Computed properties of WGa2B6 (P6/mmm)

WGa2B6 was built from WAl2B6 (P6/mmm; itself made from AlB2 by substitution) by replacing Al by Ga.

How was it computed?
VASP relaxed the cell in r2SCAN, with PBE PAW potentials (B, Ga_d, W_sv), a 520 eV cutoff, Gaussian smearing of 0.1 eV. A copy was also relaxed with PBEsol (GPAW), the machine-learned potential MACE-MPA-0 and WC (Quantum ESPRESSO).

Computing times, on virtual CPUs of a shared Intel Xeon server
Method | k-points | One run
r2SCAN (VASP) | 11×11×3 | not given
PBEsol (GPAW) | 11×11×3 | 53 s on 2 CPUs
WC (Quantum ESPRESSO) | 11×11×3 | not given
rSCAN (VASP) | 11×11×3 | not given
MACE-MPA-0 | n/a | under 1 s on 1 CPU
One run is the wall time to compute the 9-atom cell from scratch, at fixed geometry with those k-points, plus any analysis of its bands, orbitals and charges, which differs between methods.

The density of states is a broadened average over interpolated bands, and can be 20% or more from the value at the Fermi level itself.

Where are the atoms?
The crystal is hexagonal (P6/mmm). Its primitive cell in extended XYZ format, in Å:
9
Lattice="2.9974 0 0 -1.4987 2.5959 0 0 0 11.6469" pbc="T T T"
B 1.499 0.865 9.991
B 0 1.731 9.991
B 1.499 0.865 1.656
B 0 1.731 1.656
B 1.499 0.865 5.823
B 0 1.731 5.823
Ga 0 0 7.631
Ga 0 0 4.016
W 0 0 0

What does the calculation predict?
Property | r2SCAN | PBEsol | MACE-MPA-0 | WC
Formation energy (eV/atom) | 0.198 | 0.118 | 0.211 | 0.138
Volume per atom (Å³) | 10.07 | 9.75 | 10.46 | 9.92
Density of states at E_F (states/eV per atom) | 0.13 | 0.15 | n/a | 0.15

It has no band gap in r2SCAN, and the states at the Fermi level are mainly B p and W d.

What is known of its stability?
At 0 K, r2SCAN finds it unstable against strain. In r2SCAN it is unstable against its elements.